Cubic ScAg4Sn from first principles

This crystal was derived from ScCu4Sn (F-43m) by replacing Cu by Ag.

How was it computed?
Structure relaxed by r2SCAN in the program VASP. Relaxed separately: PBEsol (VASP) and the machine-learned potential SevenNet-0.

Computing times, on virtual CPUs of a shared Intel Xeon server
Method | k-points | One run
r2SCAN (VASP) | 9×9×9 | not given
r2SCAN (GPAW) | 9×9×9 | 2.1 min on 6 CPUs
PBEsol (VASP) | 9×9×9 | not given
revTPSS (VASP) | 9×9×9 | not given
r2SCAN-L (VASP) | 9×9×9 | not given
SevenNet-0 | n/a | under 1 s on 1 CPU
One run is the wall time to compute the 6-atom cell from scratch, at fixed geometry with those k-points, plus any analysis of its bands, orbitals and charges, which differs between methods.

A machine-learned potential finds that this structure, once disturbed, distorts and gains at least 37 meV per atom. The density of states is a broadened average over interpolated bands, and can be 20% or more from the value at the Fermi level itself.

Where are the atoms?
Cubic, F-43m (No. 216), with a = 7.777 Å
Sc 4a (0, 0, 0)
Ag 16e (0.125, 0.125, 0.625)
Sn 4c (1/4, 1/4, 1/4)

What does the calculation predict?
Property | r2SCAN | PBEsol | SevenNet-0
Formation energy (eV/atom) | −0.069 | −0.128 | −0.163
Volume per atom (Å³) | 19.60 | 18.98 | 20.10
Bulk modulus (GPa) | n/a | n/a | 83
Density of states at E_F (states/eV per atom) | 0.68 | 0.68 | n/a

It has no band gap in r2SCAN.

What is known of its stability?
At 0 K, SevenNet-0 finds a vibration that is very soft or unstable.